Relaxed structures: TiNbGaC

In TiNbGaC, one Nb atom in 8 was replaced by Hf or Ta. All runs used one cell of 32 atoms, in which the atoms and the lattice relaxed.

TiNbGaC (P-6m2), relaxed in BEEF-vdW (VASP):
{"group": "P-6m2", "cell": {"a": 3.094, "c": 13.64}, "sites": [["C", "2h", "1/3", "2/3", 0.2569], ["Ga", "1b", 0, 0, 0.5], ["Ga", "1e", "2/3", "1/3", 0], ["Nb", "2g", 0, 0, 0.1631], ["Ti", "2i", "2/3", "1/3", 0.3393]]}

Hf substituting for Nb in TiNbGaC (P-6m2), 1 in 8, relaxed in r2SCAN (our DFT code):
{"group": "P3m1", "cell": {"a": 6.195, "c": 13.54}, "sites": [["C", "1c", "2/3", "1/3", 0.2575], ["C", "1c", "2/3", "1/3", 0.7424], ["C", "3d", 0.1665, 0.3331, 0.7425], ["C", "3d", 0.1678, 0.3356, 0.2583], ["Ga", "1a", 0, 0, 0.5002], ["Ga", "1b", "1/3", "2/3", 0.0008], ["Ga", "3d", 0.3412, 0.1706, 0.9985], ["Ga", "3d", 0.5004, 0.0007, 0.5002], ["Hf", "1a", 0, 0, 0.1593], ["Nb", "1a", 0, 0, 0.8381], ["Nb", "3d", 0.0005, 0.5002, 0.8364], ["Nb", "3d", 0.0006, 0.5003, 0.1639], ["Ti", "1b", "1/3", "2/3", 0.341], ["Ti", "1b", "1/3", "2/3", 0.6597], ["Ti", "3d", 0.3331, 0.1666, 0.6602], ["Ti", "3d", 0.3335, 0.1667, 0.3402]]}

Hf substituting for Nb in TiNbGaC (P-6m2), 1 in 8, relaxed in PBEsol (our DFT code):
{"group": "P3m1", "cell": {"a": 6.151, "c": 13.469}, "sites": [["C", "1c", "2/3", "1/3", 0.2572], ["C", "1c", "2/3", "1/3", 0.7427], ["C", "3d", 0.1665, 0.333, 0.7429], ["C", "3d", 0.1679, 0.3357, 0.2581], ["Ga", "1a", 0, 0, 0.5002], ["Ga", "1b", "1/3", "2/3", 0.0007], ["Ga", "3d", 0.3409, 0.1705, 0.9985], ["Ga", "3d", 0.5002, 0.0005, 0.5003], ["Hf", "1a", 0, 0, 0.1593], ["Nb", "1a", 0, 0, 0.8376], ["Nb", "3d", 0.0004, 0.5002, 0.8362], ["Nb", "3d", 0.0006, 0.5003, 0.1642], ["Ti", "1b", "1/3", "2/3", 0.341], ["Ti", "1b", "1/3", "2/3", 0.6599], ["Ti", "3d", 0.3331, 0.1666, 0.6603], ["Ti", "3d", 0.3334, 0.1667, 0.3401]]}

Hf substituting for Nb in TiNbGaC (P-6m2), 1 in 8, relaxed in BEEF-vdW (VASP):
{"group": "P3m1", "cell": {"a": 6.215, "c": 13.64}, "sites": [["C", "1c", "2/3", "1/3", 0.257], ["C", "1c", "2/3", "1/3", 0.7429], ["C", "3d", 0.1665, 0.3331, 0.743], ["C", "3d", 0.1679, 0.3357, 0.258], ["Ga", "1a", 0, 0, 0.5002], ["Ga", "1b", "1/3", "2/3", 0.0007], ["Ga", "3d", 0.3404, 0.1702, 0.9984], ["Ga", "3d", 0.5002, 0.0004, 0.5003], ["Hf", "1a", 0, 0, 0.1598], ["Nb", "1a", 0, 0, 0.8373], ["Nb", "3d", 0.0004, 0.5002, 0.8359], ["Nb", "3d", 0.0006, 0.5003, 0.1645], ["Ti", "1b", "1/3", "2/3", 0.3404], ["Ti", "1b", "1/3", "2/3", 0.6604], ["Ti", "3d", 0.3332, 0.1666, 0.6609], ["Ti", "3d", 0.3336, 0.1668, 0.3396]]}

Hf substituting for Nb in TiNbGaC (P-6m2), 1 in 8, relaxed in HSE06 (our DFT code):
{"group": "P3m1", "cell": {"a": 6.158, "c": 13.57}, "sites": [["C", "1c", "2/3", "1/3", 0.2577], ["C", "1c", "2/3", "1/3", 0.7422], ["C", "3d", 0.1665, 0.3331, 0.7423], ["C", "3d", 0.1681, 0.3362, 0.2589], ["Ga", "1a", 0, 0, 0.5002], ["Ga", "1b", "1/3", "2/3", 0.0008], ["Ga", "3d", 0.3411, 0.1706, 0.9982], ["Ga", "3d", 0.5002, 0.0005, 0.5003], ["Hf", "1a", 0, 0, 0.1595], ["Nb", "1a", 0, 0, 0.8374], ["Nb", "3d", 0.0005, 0.5003, 0.8358], ["Nb", "3d", 0.0006, 0.5003, 0.1645], ["Ti", "1b", "1/3", "2/3", 0.3405], ["Ti", "1b", "1/3", "2/3", 0.6604], ["Ti", "3d", 0.3332, 0.1666, 0.661], ["Ti", "3d", 0.3336, 0.1668, 0.3394]]}

Ta substituting for Nb in TiNbGaC (P-6m2), 1 in 8, relaxed in r2SCAN (our DFT code):
{"group": "P3m1", "cell": {"a": 6.166, "c": 13.54}, "sites": [["C", "1c", "2/3", "1/3", 0.2574], ["C", "1c", "2/3", "1/3", 0.7427], ["C", "3d", 0.1659, 0.3318, 0.257], ["C", "3d", 0.1667, 0.3334, 0.7427], ["Ga", "1a", 0, 0, 0.5], ["Ga", "1b", "1/3", "2/3", 0], ["Ga", "3d", 0.0012, 0.5006, 0.4999], ["Ga", "3d", 0.3306, 0.1653, 0.0001], ["Nb", "1a", 0, 0, 0.8372], ["Nb", "3d", 0.5001, 0.0001, 0.8377], ["Nb", "3d", 0.5002, 0.0003, 0.1622], ["Ta", "1a", 0, 0, 0.1636], ["Ti", "1b", "1/3", "2/3", 0.3392], ["Ti", "1b", "1/3", "2/3", 0.6602], ["Ti", "3d", 0.3334, 0.1667, 0.66], ["Ti", "3d", 0.3338, 0.1669, 0.3402]]}

Ta substituting for Nb in TiNbGaC (P-6m2), 1 in 8, relaxed in PBEsol (our DFT code):
{"group": "P3m1", "cell": {"a": 6.125, "c": 13.468}, "sites": [["C", "1c", "2/3", "1/3", 0.257], ["C", "1c", "2/3", "1/3", 0.743], ["C", "3d", 0.1661, 0.3322, 0.2568], ["C", "3d", 0.1667, 0.3334, 0.743], ["Ga", "1a", 0, 0, 0.5], ["Ga", "1b", "1/3", "2/3", 0], ["Ga", "3d", 0.0009, 0.5004, 0.5], ["Ga", "3d", 0.3314, 0.1657, 0], ["Nb", "1a", 0, 0, 0.837], ["Nb", "3d", 0.5, 0.0001, 0.8374], ["Nb", "3d", 0.5001, 0.0002, 0.1626], ["Ta", "1a", 0, 0, 0.1636], ["Ti", "1b", "1/3", "2/3", 0.3392], ["Ti", "1b", "1/3", "2/3", 0.6603], ["Ti", "3d", 0.3334, 0.1667, 0.6602], ["Ti", "3d", 0.3337, 0.1669, 0.34]]}

Ta substituting for Nb in TiNbGaC (P-6m2), 1 in 8, relaxed in BEEF-vdW (VASP):
{"group": "P3m1", "cell": {"a": 6.187, "c": 13.638}, "sites": [["C", "1c", "2/3", "1/3", 0.2569], ["C", "1c", "2/3", "1/3", 0.7431], ["C", "3d", 0.1661, 0.3321, 0.2567], ["C", "3d", 0.1667, 0.3334, 0.7431], ["Ga", "1a", 0, 0, 0.5001], ["Ga", "1b", "1/3", "2/3", 0], ["Ga", "3d", 0.0007, 0.5004, 0.5], ["Ga", "3d", 0.3318, 0.1659, 0], ["Nb", "1a", 0, 0, 0.8368], ["Nb", "3d", 0.5, 0, 0.837], ["Nb", "3d", 0.5001, 0.0002, 0.1629], ["Ta", "1a", 0, 0, 0.1639], ["Ti", "1b", "1/3", "2/3", 0.3387], ["Ti", "1b", "1/3", "2/3", 0.6608], ["Ti", "3d", 0.3334, 0.1667, 0.6607], ["Ti", "3d", 0.3338, 0.1669, 0.3395]]}

Ta substituting for Nb in TiNbGaC (P-6m2), 1 in 8, relaxed in HSE06 (our DFT code):
{"group": "P3m1", "cell": {"a": 6.127, "c": 13.575}, "sites": [["C", "1c", "2/3", "1/3", 0.2577], ["C", "1c", "2/3", "1/3", 0.7423], ["C", "3d", 0.1661, 0.3322, 0.2575], ["C", "3d", 0.1666, 0.3333, 0.7423], ["Ga", "1a", 0, 0, 0.5], ["Ga", "1b", "1/3", "2/3", 0], ["Ga", "3d", 0.0007, 0.5004, 0.5], ["Ga", "3d", 0.3334, 0.1667, 0.9999], ["Nb", "1a", 0, 0, 0.8369], ["Nb", "3d", 0.5, 0, 0.8369], ["Nb", "3d", 0.5001, 0.0002, 0.163], ["Ta", "1a", 0, 0, 0.1637], ["Ti", "1b", "1/3", "2/3", 0.3388], ["Ti", "1b", "1/3", "2/3", 0.6607], ["Ti", "3d", 0.3334, 0.1667, 0.6607], ["Ti", "3d", 0.3337, 0.1669, 0.3396]]}
